Relaxed structures: Mo3RuN4

The amount of Nb in Mo3RuN4 was varied, by putting it in place of one Mo atom (site 1 of 4) in cells of 48 and 16 atoms. In each cell the atoms and the lattice relaxed.

Mo3RuN4 (P-6m2), relaxed in r2SCAN:
{"group": "P-6m2", "cell": {"a": 2.856, "c": 22.552}, "sites": [["Mo", "1a", 0, 0, 0], ["Mo", "1b", 0, 0, 0.5], ["Mo", "2g", 0, 0, 0.2479], ["Mo", "2g", 0, 0, 0.3738], ["N", "2h", "1/3", "2/3", 0.1902], ["N", "2h", "1/3", "2/3", 0.3086], ["N", "2i", "2/3", "1/3", 0.0597], ["N", "2i", "2/3", "1/3", 0.4395], ["Ru", "2g", 0, 0, 0.1216]]}

Mo3RuN4 (P-6m2), relaxed in r2SCAN+D3(BJ):
{"group": "P-6m2", "cell": {"a": 2.846, "c": 22.484}, "sites": [["Mo", "1a", 0, 0, 0], ["Mo", "1b", 0, 0, 0.5], ["Mo", "2g", 0, 0, 0.2478], ["Mo", "2g", 0, 0, 0.3738], ["N", "2h", "1/3", "2/3", 0.19], ["N", "2h", "1/3", "2/3", 0.3086], ["N", "2i", "2/3", "1/3", 0.0597], ["N", "2i", "2/3", "1/3", 0.4394], ["Ru", "2g", 0, 0, 0.1218]]}

Mo3RuN4 (P-6m2), relaxed in HSE06:
{"group": "P-6m2", "cell": {"a": 2.847, "c": 22.229}, "sites": [["Mo", "1a", 0, 0, 0], ["Mo", "1b", 0, 0, 0.5], ["Mo", "2g", 0, 0, 0.2469], ["Mo", "2g", 0, 0, 0.3735], ["N", "2h", "1/3", "2/3", 0.1885], ["N", "2h", "1/3", "2/3", 0.3073], ["N", "2i", "2/3", "1/3", 0.0593], ["N", "2i", "2/3", "1/3", 0.4392], ["Ru", "2g", 0, 0, 0.1216]]}

Mo3RuN4 (P-6m2), relaxed in HISS:
{"group": "P-6m2", "cell": {"a": 2.853, "c": 22.121}, "sites": [["Mo", "1a", 0, 0, 0], ["Mo", "1b", 0, 0, 0.5], ["Mo", "2g", 0, 0, 0.2471], ["Mo", "2g", 0, 0, 0.3738], ["N", "2h", "1/3", "2/3", 0.1901], ["N", "2h", "1/3", "2/3", 0.3069], ["N", "2i", "2/3", "1/3", 0.061], ["N", "2i", "2/3", "1/3", 0.4394], ["Ru", "2g", 0, 0, 0.1176]]}

Nb substituting for Mo (site 1 of 4) in Mo3RuN4 (P-6m2), 5.56% Nb, relaxed in r2SCAN:
{"group": "P31m", "cell": {"a": 4.96, "c": 22.553}, "sites": [["Mo", "1a", 0, 0, 0.0032], ["Mo", "1a", 0, 0, 0.2495], ["Mo", "1a", 0, 0, 0.375], ["Mo", "1a", 0, 0, 0.5], ["Mo", "1a", 0, 0, 0.6268], ["Mo", "2b", "1/3", "2/3", 0.2475], ["Mo", "2b", "1/3", "2/3", 0.3735], ["Mo", "2b", "1/3", "2/3", 0.4998], ["Mo", "2b", "1/3", "2/3", 0.6256], ["Mo", "2b", "1/3", "2/3", 0.7509], ["Mo", "2b", "1/3", "2/3", 0.9986], ["N", "3c", 0, 0.3328, 0.1904], ["N", "3c", 0, 0.3329, 0.6903], ["N", "3c", 0, 0.3331, 0.3089], ["N", "3c", 0, 0.3418, 0.8105], ["N", "3c", 0, 0.6638, 0.0593], ["N", "3c", 0, 0.6663, 0.4393], ["N", "3c", 0, 0.667, 0.56], ["N", "3c", 0, 0.6679, 0.9413], ["Nb", "1a", 0, 0, 0.754], ["Ru", "1a", 0, 0, 0.131], ["Ru", "1a", 0, 0, 0.8848], ["Ru", "2b", "1/3", "2/3", 0.1183], ["Ru", "2b", "1/3", "2/3", 0.8735]]}

Nb substituting for Mo (site 1 of 4) in Mo3RuN4 (P-6m2), 5.56% Nb, relaxed in PBEsol:
{"group": "P31m", "cell": {"a": 4.926, "c": 22.418}, "sites": [["Mo", "1a", 0, 0, 0.0027], ["Mo", "1a", 0, 0, 0.2495], ["Mo", "1a", 0, 0, 0.3748], ["Mo", "1a", 0, 0, 0.5], ["Mo", "1a", 0, 0, 0.6265], ["Mo", "2b", "1/3", "2/3", 0.2478], ["Mo", "2b", "1/3", "2/3", 0.3737], ["Mo", "2b", "1/3", "2/3", 0.4997], ["Mo", "2b", "1/3", "2/3", 0.6255], ["Mo", "2b", "1/3", "2/3", 0.7509], ["Mo", "2b", "1/3", "2/3", 0.9989], ["N", "3c", 0, 0.3325, 0.1903], ["N", "3c", 0, 0.3331, 0.6898], ["N", "3c", 0, 0.3334, 0.3095], ["N", "3c", 0, 0.3415, 0.8106], ["N", "3c", 0, 0.6644, 0.0595], ["N", "3c", 0, 0.6664, 0.4389], ["N", "3c", 0, 0.6669, 0.5604], ["N", "3c", 0, 0.6685, 0.9409], ["Nb", "1a", 0, 0, 0.7535], ["Ru", "1a", 0, 0, 0.1287], ["Ru", "1a", 0, 0, 0.883], ["Ru", "2b", "1/3", "2/3", 0.1198], ["Ru", "2b", "1/3", "2/3", 0.8745]]}

Nb substituting for Mo (site 1 of 4) in Mo3RuN4 (P-6m2), 5.56% Nb, relaxed in r2SCAN+D3(BJ):
{"group": "P31m", "cell": {"a": 4.943, "c": 22.482}, "sites": [["Mo", "1a", 0, 0, 0.003], ["Mo", "1a", 0, 0, 0.2493], ["Mo", "1a", 0, 0, 0.3749], ["Mo", "1a", 0, 0, 0.5], ["Mo", "1a", 0, 0, 0.6268], ["Mo", "2b", "1/3", "2/3", 0.2475], ["Mo", "2b", "1/3", "2/3", 0.3735], ["Mo", "2b", "1/3", "2/3", 0.4998], ["Mo", "2b", "1/3", "2/3", 0.6257], ["Mo", "2b", "1/3", "2/3", 0.7512], ["Mo", "2b", "1/3", "2/3", 0.9987], ["N", "3c", 0, 0.3329, 0.6904], ["N", "3c", 0, 0.3331, 0.19], ["N", "3c", 0, 0.3331, 0.3088], ["N", "3c", 0, 0.3413, 0.8109], ["N", "3c", 0, 0.6642, 0.0593], ["N", "3c", 0, 0.6663, 0.4392], ["N", "3c", 0, 0.667, 0.5601], ["N", "3c", 0, 0.668, 0.941], ["Nb", "1a", 0, 0, 0.754], ["Ru", "1a", 0, 0, 0.1304], ["Ru", "1a", 0, 0, 0.8842], ["Ru", "2b", "1/3", "2/3", 0.1189], ["Ru", "2b", "1/3", "2/3", 0.8739]]}

Nb substituting for Mo (site 1 of 4) in Mo3RuN4 (P-6m2), 5.56% Nb, relaxed in HSE06:
{"group": "P31m", "cell": {"a": 4.94, "c": 22.287}, "sites": [["Mo", "1a", 0, 0, 0.0025], ["Mo", "1a", 0, 0, 0.2483], ["Mo", "1a", 0, 0, 0.3744], ["Mo", "1a", 0, 0, 0.4998], ["Mo", "1a", 0, 0, 0.6269], ["Mo", "2b", "1/3", "2/3", 0.2472], ["Mo", "2b", "1/3", "2/3", 0.3732], ["Mo", "2b", "1/3", "2/3", 0.4998], ["Mo", "2b", "1/3", "2/3", 0.6259], ["Mo", "2b", "1/3", "2/3", 0.7516], ["Mo", "2b", "1/3", "2/3", 0.9991], ["N", "3c", 0, 0.332, 0.308], ["N", "3c", 0, 0.3341, 0.6911], ["N", "3c", 0, 0.3347, 0.1897], ["N", "3c", 0, 0.339, 0.8117], ["N", "3c", 0, 0.6643, 0.9412], ["N", "3c", 0, 0.666, 0.4394], ["N", "3c", 0, 0.6672, 0.5599], ["N", "3c", 0, 0.6696, 0.0603], ["Nb", "1a", 0, 0, 0.7545], ["Ru", "1a", 0, 0, 0.1306], ["Ru", "1a", 0, 0, 0.8867], ["Ru", "2b", "1/3", "2/3", 0.1162], ["Ru", "2b", "1/3", "2/3", 0.873]]}

Nb substituting for Mo (site 1 of 4) in Mo3RuN4 (P-6m2), 5.56% Nb, relaxed in HISS:
{"group": "P31m", "cell": {"a": 4.946, "c": 22.114}, "sites": [["Mo", "1a", 0, 0, 0.0001], ["Mo", "1a", 0, 0, 0.2468], ["Mo", "1a", 0, 0, 0.3735], ["Mo", "1a", 0, 0, 0.5001], ["Mo", "1a", 0, 0, 0.6267], ["Mo", "2b", "1/3", "2/3", 0.2469], ["Mo", "2b", "1/3", "2/3", 0.3736], ["Mo", "2b", "1/3", "2/3", 0.4999], ["Mo", "2b", "1/3", "2/3", 0.6268], ["Mo", "2b", "1/3", "2/3", 0.753], ["Mo", "2b", "1/3", "2/3", 0.9995], ["N", "3c", 0, 0.3321, 0.1899], ["N", "3c", 0, 0.3321, 0.6923], ["N", "3c", 0, 0.3344, 0.3068], ["N", "3c", 0, 0.3408, 0.8122], ["N", "3c", 0, 0.661, 0.0612], ["N", "3c", 0, 0.6664, 0.56], ["N", "3c", 0, 0.6672, 0.4397], ["N", "3c", 0, 0.6751, 0.94], ["Nb", "1a", 0, 0, 0.7546], ["Ru", "1a", 0, 0, 0.1138], ["Ru", "1a", 0, 0, 0.8744], ["Ru", "2b", "1/3", "2/3", 0.1195], ["Ru", "2b", "1/3", "2/3", 0.8826]]}

Nb substituting for Mo (site 1 of 4) in Mo3RuN4 (P-6m2), 16.7% Nb, relaxed in r2SCAN (doubtful: a reported test of magnetic order or of stability may not show what is said of it):
16
Lattice="2.8813 0 0 -1.4406 2.4953 0 0 0 22.4989" pbc="T T T"
Mo 0 0 0.032
N 1.441 0.832 1.42
Ru 0 0 2.685
N 0 1.664 4.282
Mo 0 0 5.566
N 0 1.664 6.926
Mo 0 0 8.392
N 1.441 0.832 9.859
Mo 0 0 11.22
N 1.441 0.832 12.574
Mo 0 0 14.057
N 0 1.664 15.499
Nb 0 0 16.916
N 0 1.664 18.435
Ru 0 0 19.616
N 1.441 0.832 21.264

Nb substituting for Mo (site 1 of 4) in Mo3RuN4 (P-6m2), 16.7% Nb, relaxed in PBEsol (doubtful: a reported test of magnetic order or of stability may not show what is said of it):
16
Lattice="2.8549 0 0 -1.4274 2.4724 0 0 0 22.3742" pbc="T T T"
Mo 0 0 0.01
N 1.427 0.824 1.322
Ru 0 0 2.768
N 0 1.648 4.241
Mo 0 0 5.546
N 0 1.648 6.91
Mo 0 0 8.362
N 1.427 0.824 9.807
Mo 0 0 11.174
N 1.427 0.824 12.524
Mo 0 0 13.996
N 0 1.648 15.406
Nb 0 0 16.844
N 0 1.648 18.22
Ru 0 0 19.61
N 1.427 0.824 21.067

Nb substituting for Mo (site 1 of 4) in Mo3RuN4 (P-6m2), 16.7% Nb, relaxed in r2SCAN+D3(BJ) (doubtful: a reported test of magnetic order or of stability may not show what is said of it):
16
Lattice="2.8697 0 0 -1.4349 2.4853 0 0 0 22.4287" pbc="T T T"
Mo 0 0 0.03
N 1.435 0.828 1.396
Ru 0 0 2.701
N 0 1.657 4.255
Mo 0 0 5.546
N 0 1.657 6.901
Mo 0 0 8.367
N 1.435 0.828 9.827
Mo 0 0 11.187
N 1.435 0.828 12.538
Mo 0 0 14.017
N 0 1.657 15.453
Nb 0 0 16.869
N 0 1.657 18.372
Ru 0 0 19.569
N 1.435 0.828 21.188

Nb substituting for Mo (site 1 of 4) in Mo3RuN4 (P-6m2), 16.7% Nb, relaxed in HSE06 (doubtful: a reported test of magnetic order or of stability may not show what is said of it):
16
Lattice="2.8695 0 0 -1.4348 2.4851 0 0 0 22.2466" pbc="T T T"
Mo 0 0 0.027
N 1.435 0.828 1.434
Ru 0 0 2.611
N 0 1.657 4.242
Mo 0 0 5.502
N 0 1.657 6.838
Mo 0 0 8.301
N 1.435 0.828 9.752
Mo 0 0 11.094
N 1.435 0.828 12.429
Mo 0 0 13.9
N 0 1.657 15.333
Nb 0 0 16.734
N 0 1.657 18.224
Ru 0 0 19.411
N 1.435 0.828 21.017

Nb substituting for Mo (site 1 of 4) in Mo3RuN4 (P-6m2), 16.7% Nb, relaxed in HISS (doubtful: a reported test of magnetic order or of stability may not show what is said of it):
16
Lattice="2.8648 0 0 -1.4324 2.481 0 0 0 22.13" pbc="T T T"
Mo 0 0 0.032
N 1.432 0.827 1.378
Ru 0 0 2.628
N 0 1.654 4.201
Mo 0 0 5.46
N 0 1.654 6.782
Mo 0 0 8.251
N 1.432 0.827 9.71
Mo 0 0 11.041
N 1.432 0.827 12.358
Mo 0 0 13.842
N 0 1.654 15.266
Nb 0 0 16.666
N 0 1.654 18.109
Ru 0 0 19.346
N 1.432 0.827 20.906
